Relaxed structures: Li2ZrF6

In Li2ZrF6, every Zr atom was replaced by Sn or Hf. Each began in the structure of Li2ZrF6, and the atoms and the lattice relaxed within its symmetry.

Li2ZrF6 (P-31m), relaxed in PBE (VASP):
{"group": "P-31m", "cell": {"a": 5.045, "c": 4.698}, "sites": [["F", "6k", 0, 0.3266, 0.2555], ["Li", "2d", "1/3", "2/3", 0.5], ["Zr", "1a", 0, 0, 0]]}

Li2SnF6 (P-31m), relaxed in PBE (VASP):
{"group": "P-31m", "cell": {"a": 5.033, "c": 4.629}, "sites": [["F", "6k", 0, 0.3251, 0.2533], ["Li", "2d", "1/3", "2/3", 0.5], ["Sn", "1a", 0, 0, 0]]}

Li2HfF6 (P-31m), relaxed in PBE (VASP):
{"group": "P-31m", "cell": {"a": 5.03, "c": 4.668}, "sites": [["F", "6k", 0, 0.3247, 0.2539], ["Hf", "1a", 0, 0, 0], ["Li", "2d", "1/3", "2/3", 0.5]]}
